Crystal record: BaTiMnSb2O (Pmmm)

This crystal was modelled from BaTi2As2O (P4/mmm) by replacing 50% of the Ti by Mn in an ordered pattern, then replacing As by Sb.

r2SCAN: meta-GGA DFT (our DFT code), gave the structure
PBEsol: plane-wave DFT (our DFT code), relaxed for itself

Computing times, on virtual CPUs of a shared AMD EPYC server
Method | k-points | One run
r2SCAN (our DFT code) | 10×10×6 | 2.1 min on 2 CPUs
PBEsol (our DFT code) | 10×10×6 | 1.7 min on 1 CPU
r2SCAN (our DFT code, second run) | 10×10×6 | 2 min on 1 CPU
HSE06 (VASP) | 6×6×3 | not given
PBEsol+DMFT (w2dynamics) | 10×8×4 | not given
One run is the wall time to compute the 6-atom cell from scratch, at fixed geometry with those k-points, plus any analysis of its bands, orbitals and charges, which differs between methods. DMFT's k-points and times are for primitive cells, which can have fewer atoms, and one run covers its bands and all the iterations of its loop.

A machine-learned potential finds that this structure, once disturbed, distorts and gains at least 9 meV per atom. r2SCAN tends to overstate a metal's moments. The formation energy's elemental references include antiferromagnetic fcc Mn. The density of states is a broadened average over interpolated bands, and can be 20% or more from the value at the Fermi level itself. Bulk BaTiMnSb2O was computed with parallel spins. At its relaxed geometry under PBEsol, the lower of two antiparallel starts ends within 15 meV per magnetic atom, so the true order is left open. That test may not hold for r2SCAN, which finds much larger moments.

The crystal is orthorhombic (Pmmm). Its primitive cell in extended XYZ format, in Å:
6
Lattice="3.9823 0 0 0 4.3838 0 0 0 7.911" pbc="T T T"
O 0 0 3.956
Mn 0 2.192 3.956
Ti 1.991 0 3.956
Sb 1.991 2.192 2.018
Sb 1.991 2.192 5.893
Ba 0 0 0

Property | r2SCAN | PBEsol
Formation energy (eV/atom) | −1.328 | −1.127
Spin moment per atom (μB) | 0.58 | 0.53
Volume per atom (Å³) | 23.02 | 21.67
Bulk modulus (GPa) | n/a | 68
Density of states at E_F (states/eV per atom) | 0.48 | 0.48
Shear modulus (GPa) | n/a | 34
Debye temperature from elasticity (K) | n/a | 273
Highest phonon at Γ (cm⁻¹) | 371 | 453

It has no band gap in r2SCAN. OFR2 in the program VASP has no result, as it failed a test of convergence. The hybrid HSE06 in our DFT code has no result, as its electronic state failed the program's own checks. Dynamical mean-field theory (PBEsol+DMFT in w2dynamics; U = 6.8 eV and J = 0.76 eV on Mn d; U = 4.6 eV and J = 0.57 eV on Ti d; a static U of 8 eV on O p and 2 eV on Sb p) describes the paramagnet at 600 K. Such results depend on U and J, and some true Mott insulators stay metals. The paramagnet is a bad metal, in which d electrons of Mn scatter too strongly to form quasiparticles, so it has no mass enhancement. It has unscreened d moments of up to 3.8 μB.

At 0 K, r2SCAN finds no imaginary vibration at the zone centre.